Relaxed structures from a DFT study of Ta on La's site in La2O3 (P-3m1)

They can include metastable forms and reference structures, such as a clean host or a free molecule. Learned potentials proposed many of the starting structures, and made any amorphous part.

A periodic cell (La47O72Ta, charge -2, atomic moments summing to 1.1 μB), relaxed in r2SCAN:
120
Lattice="-11.8058 -6.8161 0 0 -13.6322 0 -7.8705 0 12.2532" pbc="T T T"
O -5.931 -17.028 0.043
O -7.881 -13.629 0.004
O -9.825 -10.213 0.004
O -5.896 -10.241 0.003
O -3.93 -6.851 0.047
O -1.939 -3.393 0.042
O -11.824 -13.676 0.065
O -3.866 -13.62 0.077
O -7.902 -6.772 0.064
La -9.808 -14.81 1.486
La -5.864 -14.756 1.515
La -11.808 -11.398 1.515
La -7.866 -11.361 1.508
La -3.905 -11.322 1.487
La -9.886 -7.956 1.484
La -2.01 -7.999 1.49
La -5.928 -7.93 1.516
La -7.886 -4.482 1.488
La -3.934 -4.546 1.499
La -1.903 -1.151 1.488
O -11.805 -16.221 1.898
O -1.681 -12.339 1.932
O -10.112 -5.523 1.912
Ta -11.8 -18.175 1.963
O -7.826 -15.866 2.188
O -9.822 -12.517 2.15
O -5.89 -12.477 2.151
O -11.791 -9.143 2.189
O -7.891 -9.089 2.15
O -3.984 -9.073 2.19
O -5.908 -5.659 2.157
O -1.982 -5.701 2.157
O -3.908 -2.28 2.156
O -13.709 -14.79 3.898
O -9.901 -14.784 3.893
O -7.867 -11.359 3.948
O -3.886 -11.408 3.896
O -13.781 -7.893 3.899
O -9.82 -7.889 3.892
O -7.914 -4.585 3.898
O -5.861 -14.746 3.951
O -11.804 -11.406 3.95
O -5.939 -7.93 3.952
O -3.933 -4.545 3.951
La -13.695 -19.268 4.621
La -11.801 -15.998 4.617
La -7.876 -15.906 4.619
La -13.771 -12.524 4.601
La -9.837 -12.522 4.603
La -5.876 -12.484 4.603
La -11.8 -9.083 4.62
La -7.892 -9.072 4.602
La -3.926 -9.094 4.62
La -5.926 -5.667 4.6
La -9.911 -5.637 4.62
La -3.909 -2.258 4.599
O -11.802 -18.179 5.401
O -15.713 -13.639 6.093
O -7.881 -13.637 6.102
O -13.78 -10.205 6.093
O -9.832 -10.212 6.103
O -5.891 -10.231 6.107
O -15.748 -6.813 6.143
O -7.869 -6.828 6.141
O -5.916 -3.427 6.095
O -14.109 -16.849 6.218
O -11.79 -13.616 6.152
O -11.803 -7.21 6.218
O -9.499 -3.21 6.214
La -15.749 -18.144 7.65
La -13.803 -14.789 7.637
La -15.74 -11.361 7.616
La -13.736 -7.974 7.636
La -7.869 -4.507 7.635
La -9.802 -14.775 7.651
La -11.785 -11.413 7.66
La -7.867 -11.36 7.66
La -9.86 -7.981 7.652
La -5.95 -7.948 7.662
La -11.804 -4.547 7.696
La -5.868 -1.097 7.66
O -11.803 -15.918 8.289
O -13.792 -12.486 8.291
O -9.801 -12.484 8.331
O -5.926 -12.476 8.327
O -15.741 -9.111 8.291
O -7.873 -9.121 8.329
O -13.763 -5.678 8.291
O -9.845 -5.678 8.29
O -5.882 -5.673 8.289
O -15.801 -15.861 8.364
O -11.808 -9.168 8.363
O -7.798 -2.238 8.361
O -15.736 -18.199 10.088
O -9.859 -14.762 10.088
O -17.781 -14.736 10.104
O -13.72 -14.748 10.107
O -15.741 -11.361 10.088
O -11.799 -11.446 10.098
O -7.865 -11.358 10.145
O -17.64 -7.905 10.101
O -13.812 -7.925 10.103
O -9.817 -7.943 10.095
O -7.873 -4.595 10.1
O -11.804 -4.548 10.216
La -17.704 -12.501 10.74
La -13.773 -12.491 10.739
La -15.744 -9.09 10.74
La -17.723 -19.281 10.843
La -15.752 -15.885 10.753
La -11.783 -15.894 10.758
La -9.799 -12.497 10.842
La -11.814 -9.117 10.752
La -7.884 -9.121 10.848
La -13.797 -5.676 10.759
La -9.828 -5.707 10.759
La -7.844 -2.269 10.751
O -17.41 -16.874 12.168
O -10.137 -10.072 12.167
O -7.872 -0.34 12.165

A periodic cell (La23O36Ta, charge -1, atomic moments summing to 0.6 μB), relaxed in r2SCAN:
60
Lattice="7.8705 0 -6.1266 -3.9353 6.8161 -6.1266 3.9353 6.8161 6.1266" pbc="T T T"
O 6.041 5.779 -8.422
O 1.888 5.73 -8.342
La 5.753 7.96 -7.756
La 3.98 4.6 -7.723
La 2.008 7.976 -7.722
O 3.886 9.163 -7.086
O 5.675 3.599 -6.353
O 4.046 6.511 -6.136
O 0.022 6.919 -6.125
O 7.94 6.514 -5.985
O 6.125 10.478 -6.03
O 7.864 0.208 -5.879
La 3.88 2.345 -4.693
La 5.907 5.577 -4.724
La -1.956 5.75 -4.65
La 1.99 5.709 -4.687
La 3.997 9.142 -4.678
La 7.898 9.071 -4.672
La 0.071 9.206 -4.689
La 5.997 12.533 -4.603
Ta 7.884 1.893 -4.449
O -2.044 8.217 -4.155
O 6.01 1.417 -4.133
O 0.005 4.542 -4.07
O 5.906 7.938 -4.079
O 3.916 4.547 -3.965
O 2.031 8.027 -4.045
O 7.965 11.32 -4.009
O 3.926 11.399 -3.97
O 7.929 3.813 -3.936
O 3.995 2.257 -2.25
O 6.049 5.686 -2.316
O 1.935 5.758 -2.281
O 7.876 9.052 -2.264
O 0.004 2.288 -2.23
O 9.791 5.708 -2.156
O -0.038 9.034 -2.153
O 3.966 9.1 -2.146
O 1.949 12.582 -2.049
La 3.958 4.605 -1.552
La 5.945 7.943 -1.601
La 1.997 7.964 -1.573
La 2.007 1.262 -1.477
La 0.034 4.539 -1.536
La 9.853 8.035 -1.508
La -0.007 11.316 -1.47
La 3.92 11.383 -1.521
La 7.882 4.61 -1.401
O 2.265 3.612 -0.172
O 1.954 10.187 -0.078
O 3.96 6.787 -0.035
O 7.853 6.849 -0.032
O 5.939 10.225 -0.035
O 5.63 3.715 0.088
La 1.942 5.587 1.523
La 3.928 9.088 1.458
La 5.86 5.725 1.556
O 1.994 7.908 2.127
O 5.897 8.012 2.173
O 3.924 4.583 2.305

A periodic cell (La23O36Ta, charge +1, atomic moments summing to 0.6 μB), relaxed in r2SCAN:
60
Lattice="7.8705 0 -6.1266 -3.9353 6.8161 -6.1266 3.9353 6.8161 6.1266" pbc="T T T"
O 3.982 9.193 -8.433
O 1.876 5.783 -8.277
O 5.855 5.626 -8.166
La 3.779 4.618 -7.606
La 5.8 7.933 -7.586
La 2.036 8.082 -7.648
O 1.921 3.503 -6.169
O 3.858 6.989 -6.215
O 5.864 10.184 -6.171
O 7.875 6.739 -6.003
O -0.231 6.809 -5.998
O 6.423 3.182 -5.803
La -2.075 5.676 -4.577
La 1.886 5.65 -4.576
La 6.009 5.686 -4.553
La -0.194 8.961 -4.589
La 3.895 9.065 -4.559
La 5.912 12.514 -4.608
La 4.067 2.263 -4.537
La 7.895 9.081 -4.547
Ta 7.785 2.552 -4.388
O 6.295 1.177 -4.057
O 3.954 4.6 -4.054
O -2.412 8.016 -3.997
O 3.942 11.336 -3.959
O -0.062 4.538 -3.939
O 7.962 4.459 -3.876
O 1.883 7.92 -3.944
O 5.907 7.969 -3.901
O 7.79 11.335 -3.854
O 1.935 12.458 -2.268
O 0.016 2.22 -2.243
O 9.85 5.665 -2.24
O 5.981 5.767 -2.153
O -0.102 8.93 -2.229
O 3.871 2.276 -2.101
O 1.988 5.574 -2.079
O 3.886 9.071 -2.108
O 7.949 9.132 -2.014
La 4.093 4.585 -1.578
La -0.019 11.29 -1.552
La 1.885 1.041 -1.484
La -0.023 4.444 -1.457
La 1.921 7.9 -1.508
La 9.922 7.872 -1.46
La 5.926 8.027 -1.452
La 3.877 11.368 -1.515
La 7.922 4.557 -1.416
O 0.001 13.321 -0.188
O 6.003 3.403 -0.109
O 3.973 6.788 0.008
O 1.835 10.213 0
O 8.02 6.827 0.08
O 1.374 3.136 0.339
La 1.993 5.695 1.492
La 5.902 5.67 1.493
La 3.951 9.079 1.506
O 3.917 4.425 2.018
O 5.979 7.972 2.1
O 1.981 7.941 2.171

A periodic cell (La23O36Ta, charge +2), relaxed in HSE06:
60
Lattice="7.8705 0 -6.1266 -3.9353 6.8161 -6.1266 3.9353 6.8161 6.1266" pbc="T T T"
O 5.918 5.679 -8.383
O 1.855 5.792 -8.308
La 3.827 4.646 -7.704
La 5.846 7.85 -7.56
La 1.908 8.053 -7.559
O 3.935 9.088 -7.21
O 2.064 3.454 -6.197
O 4.088 6.469 -6.074
O 7.833 6.521 -6.104
O -0.236 6.996 -6.104
O 6.128 10.527 -6.073
O 7.849 0.582 -6.035
O 6.418 3.135 -6.035
Ta 7.871 2.272 -4.874
La 3.936 9.087 -4.656
La 4.021 2.226 -4.634
La 2.073 5.592 -4.642
La 6.005 5.641 -4.611
La -1.971 5.775 -4.633
La -0.082 9.017 -4.61
La 7.897 9.222 -4.64
La 5.884 12.604 -4.61
O -0.013 4.591 -4.125
O 4.068 4.481 -3.98
O 1.984 7.913 -4.032
O 5.93 7.984 -4.032
O 3.894 11.365 -4.033
O 7.857 11.505 -3.978
O 6.346 1.439 -3.843
O 7.913 4.007 -3.842
O -2.451 8.184 -3.843
O 0 2.273 -2.442
O 3.926 2.259 -2.256
O 9.831 5.694 -2.255
O 2.015 5.588 -2.212
O 6.059 5.722 -2.182
O -0.04 8.932 -2.181
O 7.928 9.174 -2.211
O 1.864 12.502 -2.212
O 3.936 9.089 -2.13
La 1.926 1.164 -1.632
La -0.005 4.494 -1.631
La 4.08 4.588 -1.58
La 1.999 7.863 -1.568
La 5.965 8.021 -1.567
La 9.884 7.975 -1.631
La -0.034 11.213 -1.578
La 3.844 11.379 -1.568
La 7.988 4.546 -1.431
O 3.929 6.708 -0.074
O 1.88 10.287 -0.07
O 8.143 6.928 0.022
O 1.474 3.098 0.091
O 5.526 3.451 0.051
La 3.935 9.088 1.373
La 1.886 5.629 1.494
La 5.775 5.635 1.485
O 1.936 7.915 2.001
O 5.95 7.942 2.001
O 3.816 4.461 2.148

A periodic cell (La23O36Ta, charge +1, net moment 1 μB), relaxed in HSE06:
60
Lattice="7.8705 0 -6.1266 -3.9353 6.8161 -6.1266 3.9353 6.8161 6.1266" pbc="T T T"
O 5.915 5.733 -8.372
O 1.936 5.847 -8.349
O 3.988 9.124 -8.333
La 3.932 4.574 -7.649
La 5.9 7.933 -7.588
La 2.034 8.042 -7.611
O 5.669 3.675 -6.243
O 2.074 10.183 -6.168
O 5.912 10.231 -6.204
O 2.044 3.497 -6.131
O 3.977 6.9 -6.148
O 7.812 6.745 -6.048
O -0.096 6.848 -6.041
La -2 5.625 -4.661
La 4.05 2.341 -4.606
La 5.897 5.703 -4.623
La -0.017 9.006 -4.583
La 3.95 9.108 -4.572
La 7.889 9.09 -4.598
La 5.999 12.616 -4.63
La 1.94 5.637 -4.549
Ta 8.168 2.458 -4.303
O 6.356 1.459 -4.119
O 7.789 4.345 -3.964
O -0.01 4.519 -3.959
O -2.22 7.978 -3.992
O 4.008 11.394 -3.996
O 3.952 4.591 -3.881
O 1.976 7.919 -3.927
O 5.901 7.975 -3.933
O 7.841 11.348 -3.944
O 9.804 5.676 -2.278
O 1.993 12.482 -2.258
O 0.005 2.24 -2.212
O -0.011 8.983 -2.229
O 7.906 9.071 -2.185
O 3.958 2.293 -2.12
O 5.986 5.711 -2.128
O 3.943 9.126 -2.137
O 1.961 5.598 -2.032
La -0.011 11.329 -1.567
La 3.972 11.411 -1.563
La 1.927 1.083 -1.52
La -0.115 4.502 -1.484
La 4.056 4.615 -1.515
La 1.995 7.935 -1.498
La 9.873 7.934 -1.496
La 5.94 8.006 -1.515
La 7.947 4.542 -1.439
O 0.013 13.303 -0.195
O 3.967 6.822 -0.032
O 1.914 10.234 -0.009
O 8.051 6.882 0.055
O 1.464 3.122 0.356
La 1.949 5.679 1.502
La 5.954 5.703 1.5
La 3.964 9.074 1.504
O 3.942 4.499 2.01
O 1.993 7.924 2.126
O 5.979 7.981 2.126

A periodic cell (La23O36Ta), relaxed in HSE06:
60
Lattice="7.8705 0 -6.1266 -3.9353 6.8161 -6.1266 3.9353 6.8161 6.1266" pbc="T T T"
O 3.963 9.108 -8.557
O 5.904 5.754 -8.393
O 1.962 5.724 -8.262
La 3.952 4.565 -7.656
La 1.95 7.994 -7.718
La 5.926 7.979 -7.635
O 5.677 3.675 -6.277
O 5.847 10.145 -6.256
O 4.041 6.923 -6.159
O 2.098 10.177 -6.171
O 1.946 3.436 -6.089
O -0.017 6.816 -6.077
O 7.827 6.822 -6.1
La -2.014 5.629 -4.678
La 3.923 2.339 -4.572
La 1.914 5.657 -4.585
La 5.875 5.698 -4.647
La 0.091 9.071 -4.611
La 3.969 9.072 -4.616
La 7.904 9.067 -4.587
La 5.945 12.57 -4.597
Ta 8.566 2.689 -4.275
O -2.054 7.986 -4.08
O 7.857 4.487 -4.024
O 7.852 11.326 -3.953
O 4.008 11.352 -3.974
O 5.676 1.091 -3.916
O -0.026 4.539 -3.938
O 3.917 4.607 -3.9
O 2.01 7.908 -3.941
O 5.928 7.956 -3.929
O 5.944 5.67 -2.181
O 9.829 5.746 -2.221
O 0.063 9.005 -2.23
O 3.954 9.082 -2.156
O 7.896 9.065 -2.158
O 2.015 12.47 -2.212
O 0.006 2.278 -2.148
O 1.941 5.622 -2.075
O 3.85 2.344 -2.028
La -0.022 11.335 -1.576
La 1.908 1.06 -1.475
La -0.113 4.55 -1.48
La 4 4.619 -1.511
La 7.931 4.564 -1.481
La 2.003 7.93 -1.498
La 5.944 7.954 -1.513
La 3.969 11.349 -1.532
La 9.872 7.979 -1.425
O 0.021 13.291 -0.179
O 7.877 6.767 -0.057
O 3.944 6.818 -0.014
O 1.965 10.209 0.024
O 1.73 3.306 0.314
La 2.041 5.736 1.542
La 5.998 5.704 1.514
La 3.955 9.102 1.529
O 4.028 4.559 2.057
O 2 7.973 2.191
O 5.918 7.957 2.191

A periodic cell (La23O36Ta, charge -1, net moment 1 μB), relaxed in HSE06:
60
Lattice="7.8705 0 -6.1266 -3.9353 6.8161 -6.1266 3.9353 6.8161 6.1266" pbc="T T T"
O 3.931 9.076 -8.587
O 5.903 5.751 -8.384
O 1.976 5.711 -8.278
La 3.945 4.551 -7.659
La 1.96 7.984 -7.743
La 5.916 7.995 -7.661
O 5.597 3.681 -6.221
O 4.033 6.934 -6.158
O 5.811 10.131 -6.233
O 2.115 10.164 -6.172
O 1.942 3.455 -6.09
O 0.036 6.786 -6.071
O 7.797 6.862 -6.11
La -2.015 5.617 -4.665
La 5.851 5.69 -4.651
La 3.923 2.367 -4.577
La 1.883 5.684 -4.581
La 7.9 9.025 -4.584
La 0.087 9.131 -4.612
La 3.958 9.077 -4.614
La 5.946 12.54 -4.61
Ta 8.623 2.712 -4.311
O -2.021 7.984 -4.155
O 7.87 4.495 -4.097
O 5.632 1.05 -3.956
O 7.862 11.293 -3.951
O -0.031 4.528 -3.918
O 3.88 4.619 -3.885
O 2.008 7.928 -3.922
O 5.914 7.947 -3.916
O 3.995 11.346 -3.942
O 5.933 5.64 -2.204
O 9.823 5.744 -2.21
O 0.067 9.02 -2.21
O 2.029 12.523 -2.154
O -0.018 2.273 -2.143
O 3.878 2.328 -2.053
O 1.913 5.659 -2.077
O 7.893 9.039 -2.146
O 3.954 9.082 -2.136
La -0.017 11.348 -1.572
La 7.915 4.529 -1.521
La 3.947 4.595 -1.49
La 1.991 7.944 -1.491
La 5.93 7.919 -1.518
La 3.973 11.361 -1.516
La 1.914 1.134 -1.419
La -0.078 4.536 -1.433
La 9.864 7.946 -1.416
O 7.842 6.722 -0.075
O -0.046 13.253 -0.134
O 3.981 6.806 -0.016
O 1.968 10.212 0.031
O 1.926 3.412 0.13
La 2.083 5.68 1.538
La 6.029 5.743 1.542
La 3.948 9.1 1.545
O 4.099 4.598 2.109
O 2.002 7.956 2.181
O 5.911 7.99 2.206

A periodic cell (La23O36Ta, charge -2, net moment 2 μB), relaxed in HSE06:
60
Lattice="7.8705 0 -6.1266 -3.9353 6.8161 -6.1266 3.9353 6.8161 6.1266" pbc="T T T"
O 1.917 5.758 -8.361
O 5.98 5.79 -8.376
La 2.052 7.997 -7.652
La 5.813 8.004 -7.658
La 3.956 4.573 -7.644
O 3.929 9.088 -6.864
O 5.659 3.626 -6.284
O 2.004 3.425 -6.114
O -0.069 6.8 -6.069
O 3.951 6.441 -6.029
O 6.223 10.414 -6.02
La 5.841 5.611 -4.663
La -0.023 9.183 -4.662
La 5.998 12.472 -4.659
La 3.933 2.286 -4.634
La -1.981 5.677 -4.637
La 1.962 5.666 -4.617
La 3.944 9.09 -4.584
La 7.89 9.087 -4.612
O 6.186 1.316 -4.24
Ta 7.868 2.265 -4.151
O 7.879 4.197 -4.202
O -2.264 8.116 -4.246
O -0.024 4.506 -3.964
O 5.889 7.939 -4
O 1.97 7.978 -4.007
O 3.957 11.352 -3.999
O 3.896 4.496 -3.9
O 7.934 11.345 -3.899
O 3.986 2.159 -2.234
O 1.921 5.723 -2.204
O 5.998 5.687 -2.237
O 9.711 5.688 -2.237
O -0.045 8.998 -2.237
O 7.868 9.029 -2.192
O 2.025 12.52 -2.189
O 0.003 2.271 -2.131
O 3.938 9.088 -2.072
La 1.935 7.946 -1.55
La 1.972 1.147 -1.471
La 7.864 4.445 -1.53
La -0.015 4.542 -1.474
La 3.952 4.523 -1.516
La 5.932 7.925 -1.544
La 9.853 7.936 -1.47
La -0.032 11.355 -1.512
La 3.948 11.394 -1.546
O 2.267 3.557 -0.141
O -0.048 13.304 -0.149
O 3.944 6.782 0.009
O 1.93 10.228 0.006
O 5.572 3.597 0.102
O 0.057 6.737 0.072
O 7.893 6.89 0.058
La 1.977 5.664 1.491
La 5.894 5.691 1.514
La 3.936 9.084 1.507
O 3.918 4.6 2.235
O 2.013 7.945 2.171
O 5.886 7.988 2.174

A periodic cell (La23O36Ta, charge -3, net moment 1 μB), relaxed in HSE06:
60
Lattice="7.8705 0 -6.1266 -3.9353 6.8161 -6.1266 3.9353 6.8161 6.1266" pbc="T T T"
O 1.88 5.758 -8.35
O 6.009 5.805 -8.373
La 5.784 8.013 -7.719
La 2.098 8.052 -7.667
La 3.965 4.621 -7.645
O 3.95 9.159 -6.893
O 5.707 3.724 -6.29
O 1.965 3.45 -6.151
O 3.992 6.503 -6.046
O -0.19 6.814 -6.018
O 6.296 10.387 -6.005
O 6.132 1.261 -4.745
La 5.862 5.586 -4.67
La 1.93 5.678 -4.653
La -0.041 9.173 -4.704
La 3.948 2.306 -4.639
La -2.008 5.745 -4.624
La 3.981 9.064 -4.613
La 7.908 9.079 -4.604
La 6.047 12.451 -4.64
Ta 7.748 2.234 -4.191
O 7.954 4.187 -4.189
O -2.281 8.223 -4.184
O 1.97 7.988 -4.066
O -0.03 4.498 -3.975
O 3.841 4.51 -3.957
O 5.927 7.946 -3.992
O 3.983 11.33 -4.032
O 7.949 11.309 -3.871
O 3.963 2.115 -2.28
O 1.916 5.735 -2.253
O 5.945 5.72 -2.275
O -0.042 8.992 -2.278
O 2.04 12.491 -2.253
O 9.747 5.697 -2.191
O -0.014 2.252 -2.12
O 7.898 9.04 -2.131
O 3.932 9.076 -2.114
La 3.943 4.499 -1.573
La 7.809 4.497 -1.569
La 1.936 7.944 -1.575
La 3.944 11.367 -1.571
La 1.973 1.119 -1.501
La 0.003 4.536 -1.483
La 5.94 7.931 -1.535
La -0.003 11.331 -1.526
La 9.848 7.939 -1.403
O 2.262 3.537 -0.235
O 0.126 13.246 -0.133
O 5.557 3.614 0.043
O 3.903 6.791 -0.003
O 7.739 6.791 -0.041
O 1.936 10.173 -0.037
O 0.099 6.716 0.077
La 1.983 5.677 1.496
La 5.905 5.68 1.473
La 3.916 9.08 1.508
O 5.873 7.986 2.134
O 3.905 4.581 2.206
O 2.01 7.937 2.19

A periodic cell (La23O36Ta, charge -4), relaxed in HSE06:
60
Lattice="7.8705 0 -6.1266 -3.9353 6.8161 -6.1266 3.9353 6.8161 6.1266" pbc="T T T"
O 1.891 5.714 -8.386
O 6.024 5.768 -8.333
La 3.952 4.601 -7.674
La 2.102 8.002 -7.738
La 5.788 8.047 -7.748
O 3.932 9.091 -6.887
O 5.578 3.592 -6.285
O -0.128 6.68 -6.071
O 3.91 6.435 -6.046
O 6.259 10.383 -6.043
La 5.818 5.569 -4.67
La 1.926 5.675 -4.655
La -0.047 9.219 -4.677
La 6.047 12.474 -4.663
La 3.972 2.284 -4.604
La -1.999 5.713 -4.608
La 3.942 9.084 -4.622
La 7.897 9.053 -4.649
O 6.174 1.275 -4.448
O 7.863 4.236 -4.393
O -2.227 8.129 -4.404
Ta 7.864 2.27 -4.17
O 5.892 7.924 -4.05
O 1.954 7.979 -4.063
O 3.972 11.355 -4.057
O -0.025 4.489 -3.929
O 3.842 4.509 -3.923
O 7.949 11.296 -3.918
O 5.971 5.729 -2.272
O 0.001 8.998 -2.276
O 3.945 2.133 -2.199
O 1.927 5.728 -2.237
O 9.709 5.738 -2.199
O 7.855 9.035 -2.223
O 2.027 12.504 -2.231
O -0.001 2.272 -2.067
O 3.937 9.085 -2.139
La 7.838 4.403 -1.62
La 1.946 7.942 -1.562
La 5.928 7.941 -1.553
La 3.934 11.378 -1.559
La 3.973 4.51 -1.549
La -0.051 11.34 -1.547
La 1.959 1.1 -1.441
La 0.032 4.551 -1.441
La 9.815 7.973 -1.429
O 2.28 3.623 -0.159
O 0.033 13.247 -0.153
O 3.966 6.83 -0.02
O 7.798 6.988 0.042
O 1.961 10.172 -0.031
O 5.868 10.247 -0.023
O 5.583 3.633 0.076
O 0.187 6.78 0.059
La 1.964 5.648 1.517
La 5.922 5.715 1.477
La 3.933 9.086 1.531
O 3.949 4.635 2.204
O 2.026 7.958 2.208
O 5.868 7.998 2.2

A periodic cell (La23O36Ta, charge -2), relaxed in HSE06:
60
Lattice="7.8705 0 -6.1266 -3.9353 6.8161 -6.1266 3.9353 6.8161 6.1266" pbc="T T T"
O 6.051 5.771 -8.378
O 1.871 5.678 -8.303
La 5.693 7.955 -7.759
La 3.976 4.591 -7.685
La 2.013 7.915 -7.694
O 3.841 9.132 -6.999
O 5.648 3.64 -6.308
O 1.994 3.382 -6.112
O 4.014 6.48 -6.091
O 0.047 6.884 -6.124
O 7.814 13.411 -6.08
O 6.128 10.453 -6.008
O 7.94 6.523 -5.941
La 3.867 2.331 -4.654
La 5.872 5.572 -4.703
La 1.954 5.698 -4.653
La 0.063 9.217 -4.668
La -2.043 5.736 -4.608
La 7.896 9.03 -4.62
La 3.998 9.135 -4.639
La 6.054 12.508 -4.573
Ta 7.884 1.984 -4.339
O -2.08 8.209 -4.322
O 6.031 1.425 -4.186
O -0.021 4.519 -4.038
O 5.893 7.926 -4.035
O 2.018 8.025 -4.035
O 3.924 11.368 -3.955
O 7.901 3.895 -3.947
O 3.889 4.53 -3.926
O 7.966 11.234 -3.931
O 6.025 5.668 -2.292
O 1.917 5.763 -2.26
O 3.992 2.233 -2.22
O 0.006 2.271 -2.177
O 9.731 5.68 -2.179
O -0.077 9 -2.2
O 7.877 9.004 -2.197
O 3.951 9.078 -2.12
O 1.981 12.554 -2.079
La 5.93 7.922 -1.568
La 1.959 7.977 -1.577
La 0.027 4.538 -1.511
La 3.944 4.595 -1.524
La 9.865 7.982 -1.451
La 3.909 11.363 -1.51
La 2.003 1.207 -1.439
La 7.861 4.576 -1.397
La -0.034 11.338 -1.447
O 2.259 3.657 -0.162
O 1.909 10.146 -0.066
O 3.958 6.787 -0.019
O 7.832 6.822 0
O 5.598 3.734 0.117
La 1.942 5.6 1.533
La 3.923 9.076 1.505
La 5.877 5.713 1.578
O 2.008 7.904 2.168
O 5.885 7.999 2.206
O 3.915 4.595 2.307

A periodic cell (La23O36Ta, charge +2), relaxed in DD-RSH-CAM:
60
Lattice="7.8705 0 -6.1266 -3.9353 6.8161 -6.1266 3.9353 6.8161 6.1266" pbc="T T T"
O 5.921 5.676 -8.385
O 1.843 5.8 -8.309
La 3.815 4.656 -7.715
La 5.837 7.842 -7.569
La 1.905 8.065 -7.571
O 3.935 9.088 -7.192
O 2.078 3.455 -6.194
O 4.101 6.449 -6.082
O 7.833 6.499 -6.098
O -0.253 7.008 -6.097
O 6.138 10.55 -6.083
O 7.844 0.603 -6.032
O 6.439 3.128 -6.031
Ta 7.871 2.272 -4.874
La 3.937 9.087 -4.66
La 4.007 2.228 -4.623
La 2.082 5.58 -4.631
La 6.003 5.648 -4.609
La -1.966 5.763 -4.627
La -0.077 9.018 -4.61
La 7.898 9.236 -4.632
La 5.881 12.599 -4.609
O -0.007 4.587 -4.123
O 4.073 4.48 -3.977
O 1.994 7.907 -4.036
O 5.93 7.996 -4.035
O 3.883 11.36 -4.036
O 7.856 11.51 -3.977
O 6.349 1.445 -3.843
O 7.917 4.002 -3.842
O -2.459 8.182 -3.842
O -0.001 2.272 -2.443
O 3.923 2.259 -2.257
O 9.833 5.696 -2.258
O 2.019 5.585 -2.21
O 6.069 5.727 -2.183
O -0.041 8.919 -2.184
O 7.929 9.18 -2.211
O 1.86 12.501 -2.211
O 3.936 9.089 -2.128
La 1.923 1.165 -1.629
La 0 4.491 -1.63
La 4.092 4.593 -1.588
La 2.003 7.855 -1.583
La 5.97 8.028 -1.582
La 9.885 7.976 -1.63
La -0.035 11.199 -1.589
La 3.834 11.379 -1.581
La 7.999 4.543 -1.442
O 3.924 6.698 -0.069
O 1.872 10.296 -0.066
O 5.504 3.447 0.043
O 8.163 6.94 0.029
O 1.457 3.083 0.096
La 3.936 9.088 1.383
La 1.894 5.638 1.502
La 5.761 5.631 1.494
O 1.934 7.923 2.003
O 5.944 7.936 2.004
O 3.813 4.457 2.149

A periodic cell (La23O36Ta, charge +1, net moment 1 μB), relaxed in DD-RSH-CAM:
60
Lattice="7.8705 0 -6.1266 -3.9353 6.8161 -6.1266 3.9353 6.8161 6.1266" pbc="T T T"
O 5.917 5.727 -8.377
O 1.924 5.85 -8.347
O 3.993 9.132 -8.336
La 3.927 4.573 -7.653
La 5.892 7.93 -7.593
La 2.04 8.053 -7.624
O 5.655 3.694 -6.24
O 3.978 6.905 -6.152
O 2.077 10.187 -6.171
O 5.912 10.233 -6.204
O 2.038 3.503 -6.134
O 7.805 6.735 -6.045
O -0.106 6.843 -6.039
La -2.001 5.616 -4.658
La 4.048 2.356 -4.601
La 5.897 5.71 -4.618
La -0.012 8.992 -4.573
La 3.944 9.109 -4.577
La 7.89 9.092 -4.59
La 6.001 12.62 -4.62
La 1.939 5.631 -4.541
Ta 8.178 2.464 -4.3
O 6.359 1.47 -4.098
O 7.789 4.345 -3.962
O -0.009 4.512 -3.956
O -2.222 7.975 -3.988
O 4.005 11.396 -3.998
O 3.952 4.601 -3.873
O 1.98 7.911 -3.924
O 5.897 7.983 -3.931
O 7.841 11.346 -3.94
O 9.807 5.681 -2.284
O 1.994 12.486 -2.262
O 0.012 2.239 -2.216
O -0.01 8.971 -2.229
O 7.909 9.068 -2.187
O 3.955 2.301 -2.122
O 5.986 5.719 -2.13
O 3.941 9.12 -2.144
O 1.959 5.588 -2.033
La -0.007 11.327 -1.571
La 3.965 11.407 -1.578
La 1.93 1.078 -1.527
La -0.119 4.495 -1.489
La 4.061 4.622 -1.52
La 1.992 7.924 -1.506
La 9.878 7.933 -1.508
La 5.943 8.011 -1.522
La 7.952 4.545 -1.444
O 0.01 13.285 -0.189
O 3.97 6.825 -0.036
O 1.913 10.223 -0.01
O 8.068 6.895 0.062
O 1.464 3.119 0.36
La 1.95 5.679 1.504
La 5.949 5.703 1.505
La 3.968 9.071 1.51
O 3.939 4.492 2.009
O 1.996 7.925 2.127
O 5.98 7.981 2.128

A periodic cell (La23O36Ta), relaxed in DD-RSH-CAM:
60
Lattice="7.8705 0 -6.1266 -3.9353 6.8161 -6.1266 3.9353 6.8161 6.1266" pbc="T T T"
O 3.968 9.112 -8.569
O 5.907 5.755 -8.398
O 1.962 5.722 -8.256
La 3.957 4.564 -7.663
La 1.945 7.992 -7.727
La 5.927 7.979 -7.637
O 5.662 3.696 -6.274
O 5.84 10.139 -6.258
O 4.056 6.934 -6.165
O 2.104 10.173 -6.174
O 1.937 3.437 -6.088
O -0.018 6.821 -6.07
O 7.824 6.822 -6.103
La -2.014 5.632 -4.67
La 3.912 2.346 -4.564
La 1.904 5.654 -4.577
La 5.879 5.698 -4.646
La 0.1 9.07 -4.6
La 3.973 9.071 -4.616
La 7.905 9.067 -4.578
La 5.939 12.563 -4.586
Ta 8.576 2.695 -4.274
O -2.048 7.998 -4.079
O 7.869 4.485 -4.023
O 4.005 11.349 -3.968
O 7.855 11.325 -3.951
O 5.631 1.07 -3.903
O -0.027 4.536 -3.934
O 3.915 4.613 -3.902
O 2.015 7.905 -3.941
O 5.93 7.956 -3.928
O 5.943 5.667 -2.189
O 9.835 5.745 -2.226
O 0.066 9.004 -2.23
O 3.956 9.079 -2.159
O 7.896 9.061 -2.158
O 2.019 12.477 -2.209
O 0.003 2.276 -2.144
O 1.936 5.622 -2.077
O 3.848 2.353 -2.023
La -0.016 11.338 -1.581
La 1.912 1.063 -1.484
La -0.117 4.55 -1.49
La 3.999 4.627 -1.528
La 7.934 4.567 -1.485
La 2.002 7.931 -1.508
La 5.945 7.952 -1.524
La 3.971 11.348 -1.537
La 9.868 7.969 -1.444
O 0.021 13.267 -0.176
O 7.873 6.752 -0.066
O 3.938 6.815 -0.015
O 1.966 10.209 0.026
O 1.733 3.31 0.329
La 2.051 5.739 1.547
La 6.003 5.708 1.525
La 3.955 9.104 1.538
O 4.036 4.56 2.058
O 2 7.974 2.192
O 5.916 7.961 2.194
